HfZrIr2As2 (P-4m2)

HfZrIr2As2 was modelled from ZrIrAs (F-43m) by replacing 50% of the Zr by Hf in an ordered pattern.

HSE06: hybrid DFT (our DFT code), gave the structure
r2SCAN: meta-GGA DFT (our DFT code), relaxed for itself
RPA@r2SCAN: random-phase approximation (VASP), at the HSE06 geometry

Computing times, on virtual CPUs of a shared AMD EPYC server
Method | k-points | One run
HSE06 (our DFT code) | 6×6×4 | 74 s on 2 CPUs
r2SCAN (our DFT code) | 6×6×4 | 41 s on 1 CPU
r2SCAN+rVV10 (our DFT code) | 6×6×4 | 24 s on 1 CPU
revPBE0 (our DFT code) | 4×4×3 | 73 s on 1 CPU
RPA@r2SCAN (VASP) | n/a | not given
One run is the wall time to compute the 6-atom cell from scratch, at fixed geometry with those k-points, plus any analysis of its bands, orbitals and charges, which differs between methods. Semilocal runs correct the energies, forces and stresses of revPBE0 (our DFT code) for a coarse k-mesh, and a single run's time leaves them out. The RPA's time for a cell covers about twenty starts of its program, on the primitive cell and several k-meshes, which count as one run.

Spin-orbit coupling is left out of the properties listed below, though the crystal holds Ir. The RPA's numerical error is about 5 meV per atom in a crystal with a clear gap and 15 in one without, or at times three times that, so it doesn't resolve smaller differences.

data_HfZrIr2As2
_symmetry_space_group_name_H-M 'P-4m2'
_symmetry_Int_Tables_number 115
_cell_length_a 4.307
_cell_length_b 4.307
_cell_length_c 6.09
_cell_angle_alpha 90
_cell_angle_beta 90
_cell_angle_gamma 90
loop_
_atom_site_label
_atom_site_fract_x
_atom_site_fract_y
_atom_site_fract_z
As1 0 0 0.5
As2 0.5 0.5 0
Hf1 0 0 0
Zr1 0.5 0.5 0.5
Ir1 0 0.5 0.249

At 0 K, HSE06 finds no imaginary vibration at the zone centre.

Property | HSE06 | r2SCAN | RPA@r2SCAN
Band gap (eV) | 0.70 | 0.25 | n/a
Formation energy (eV/atom) | −1.130 | −1.035 | −0.950
Volume per atom (Å³) | 18.82 | 19.01 | n/a

In HSE06 the gap is direct. revPBE0 typically makes a semiconductor's gap 0.6 eV too wide. The hybrid revPBE0 in our DFT code disagrees on the band gap, giving 1.31 eV. All-electron WC in the program FLEUR disagrees on the band gap, giving 0.00 eV.